Crystal record: Cu2HgSnSSe3 (Amm2)

This crystal was derived from Cu2HgSnSSe3 (Cm) by rearranging the Sn and Hg atoms into a pattern of space group Amm2.

Structure relaxed by r2SCAN in the program VASP. Relaxed separately: PBEsol (VASP) and the machine-learned potential PET-OMat-S.

Computing times, on virtual CPUs of a shared AMD EPYC server
Method | k-points | One run
r2SCAN (VASP) | 5×5×4 | 6.3 min on 16 CPUs
PBEsol (VASP) | 5×5×4 | 3.4 min on 12 CPUs
SCAN (VASP) | 5×5×4 | 13 min on 8 CPUs
HSE06 (VASP) | 6×6×4 | 2.6 h on 16 CPUs
PET-OMat-S | n/a | under 1 s on 1 CPU
One run is the wall time to compute the 16-atom cell from scratch, at fixed geometry with those k-points, plus any analysis of its bands, orbitals and charges, which differs between methods. HSE06 (VASP) takes its exact exchange from every second k-point along each axis.

The formation energy's elemental references include the S8 molecule. Optical values are for the mean permittivity over polarisations, from direct transitions, broadened by 0.1 eV or more, and lack excitons, local fields and phonons. They have a k-mesh of their own (8×8×6), which can leave them a few per cent off. Free electrons have Gaussian fillings of 0.2 eV here, and an assumed damping of 0.1 eV. In tests on known metals, the reflectance of orange or red light was typically 5 points off, but up to 30 in coloured ones such as copper and gold. In tests on known crystals, the index and extinction at 193 nm were typically 0.1 off, and at times 0.6.

Orthorhombic, Amm2 (No. 38), with a = 8.323 Å, b = 8.127 Å, c = 11.353 Å
S 2b (1/2, 0, 0.8869), 2a (0, 0, 0.4014)
Cu 4d (0, 0.262, 0.0026), 4e (1/2, 0.265, 0.4984)
Se 2a (0, 0, 0.8918), 2b (1/2, 0, 0.4042), 8f (0.250, 0.242, 0.1116)
Sn 4c (0.255, 0, 0.7441)
Hg 4c (0.245, 0, 0.2761)

At 0 K, PET-OMat-S finds no imaginary vibration at the zone centre. In r2SCAN another ordering, of space group Cm, lies 54 meV/atom lower.

Property | r2SCAN | PBEsol | PET-OMat-S
Formation energy (eV/atom) | −0.292 | −0.231 | −0.236
Volume per atom (Å³) | 24.00 | 23.49 | 24.77
Reflectance at 589 nm (%) | 27.9 | 30.7 | n/a
Refractive index at 589 nm | 2.90 | 2.99 | n/a
Extinction coefficient at 193 nm | 1.82 | 1.98 | n/a
Bulk modulus (GPa) | n/a | n/a | 53

It has no band gap in r2SCAN, and the states at the Fermi level are mainly Cu d and Se p. It has none in HSE06 either. VdW-DF2 in the program VASP disagrees on the volume per atom, giving 27.51 Å³.